Crystal record: MoNb2Al9 (Fmmm)

This crystal was derived from TaNb2Al9 (Fmmm; itself made from NbAl3 by substitution) by replacing Ta by Mo.

How was it computed?
The geometry is from r2SCAN (500 eV cutoff) under symmetry constraints. Values from the hybrid HSE06 and PBEsol follow a separate relaxation.

Computing times, on virtual CPUs of a shared AMD EPYC server
Method | k-points | One run
r2SCAN | 6×6×6 | 47 s on 1 CPU
PBEsol | 6×6×6 | 40 s on 1 CPU
r2SCAN+SOC | 6×6×6 | 47 s on 2 CPUs
HSE06 | 6×6×6 | 46 s on 4 CPUs
One run is the wall time to compute the 12-atom cell from scratch, at fixed geometry with those k-points, plus any analysis of its bands, orbitals and charges, which differs between methods.

The resistivity is only the part that phonons cause in a perfect, ordered crystal, by the Boltzmann equation with harmonic phonons and no thermal expansion. In tests, half of 74 compounds measured 1.1 to 2 times r2SCAN's value, or 1.2 to 2.1 times PBEsol's, in part from their defects. A quarter measured more, carbides often several times as much, and a few about a third less than was computed. The mean over directions is the inverse of the mean conductivity, and is near a polycrystal's value. HSE06 tends to make a metal's bands too wide and its moments too large, so a GGA is often nearer to measurement.

Where are the atoms?
The crystal is orthorhombic (Fmmm). Its primitive cell in extended XYZ format, in Å:
12
Lattice="2.6994 4.2427 0 -2.6994 4.2427 0 2.6994 0 8.096" pbc="T T T"
Al 2.699 4.243 5.413
Al 1.35 6.364 6.754
Al 1.35 2.121 6.754
Al 0 0 0
Al 1.35 6.364 1.342
Al 1.35 2.121 1.342
Al 0 4.243 2.683
Al 1.35 2.121 4.048
Al 1.35 6.364 4.048
Nb 0 4.243 5.409
Nb 2.699 4.243 2.687
Mo 0 4.243 0

What is known of its stability?
At 0 K, r2SCAN finds no imaginary vibration in a supercell of 96 atoms.

What does the calculation predict?
Property | Method and value
Formation energy (eV/atom) | r2SCAN gives −0.425, HSE06 gives −0.448, PBEsol gives −0.374
Volume per atom (Å³) | r2SCAN gives 15.45, HSE06 gives 15.41, PBEsol gives 15.37
Resistivity from phonons at 300 K (mean over directions), in μΩ cm | r2SCAN gives 75.7, PBEsol gives 92.3
Bulk modulus (GPa) | PBEsol gives 138

It has no band gap in r2SCAN. It has none in HSE06 either.